Crystal record: Ba2Ca2Zn2Bi3As (Cm)

Ba2Ca2Zn2Bi3As was derived from BaCaZnBi2 (Cmc21) by replacing 25% of the Bi by As in an ordered pattern.

Structure relaxed by r2SCAN in our DFT code. Also run on that structure: the hybrid HSE06 (VASP). Relaxed separately: PBEsol (our DFT code).

Computing times, on virtual CPUs of a shared Intel Xeon server
Method | k-points | One run
r2SCAN (our DFT code) | 5×3×5 | 4.2 min on 2 CPUs
PBEsol (our DFT code) | 5×3×5 | 3.2 min on 1 CPU
HSE06 (VASP) | 3×2×3 | not given
One run is the wall time to compute the 10-atom cell from scratch, at fixed geometry with those k-points, plus any analysis of its bands, orbitals and charges, which differs between methods.

Spin-orbit coupling is left out of the properties listed below, though the crystal holds Bi.

Property | r2SCAN | HSE06 | PBEsol
Band gap (eV) | 0.36 | 0.56 | 0.00
Formation energy (eV/atom) | −0.932 | n/a | −0.783
Volume per atom (Å³) | 31.93 | n/a | 30.65
Harmonic-mean electron mass (m_e) | 0.106 | n/a | n/a
Harmonic-mean hole mass (m_e) | 0.17 | n/a | n/a

In r2SCAN the valence edge is mainly Bi p; the conduction edge is mainly Bi p, Ba s and Zn s.

At 0 K, r2SCAN finds no imaginary vibration at the zone centre. Its r2SCAN energy of mixing from BaCaZnBi2 and BaCaZnAs2 in the Cmc21 structure is +29 meV/atom.

The crystal is monoclinic (Cm). Its primitive cell in fractional coordinates:
a, b, c = 4.666, 7.625, 9.277 Å; α, β, γ = 88.88°, 75.44°, 90°
Ca 0.0246 0.8075 0.9508
Ca 0.984 0.2961 0.032
Zn 0.4154 0.6436 0.1692
Zn 0.5895 0.1426 0.8211
Ba 0.2058 0.4676 0.5885
Ba 0.7833 0.9847 0.4335
As 0.1523 0.0574 0.6953
Bi 0.8429 0.5376 0.3142
Bi 0.4362 0.0177 0.1275
Bi 0.5661 0.525 0.8679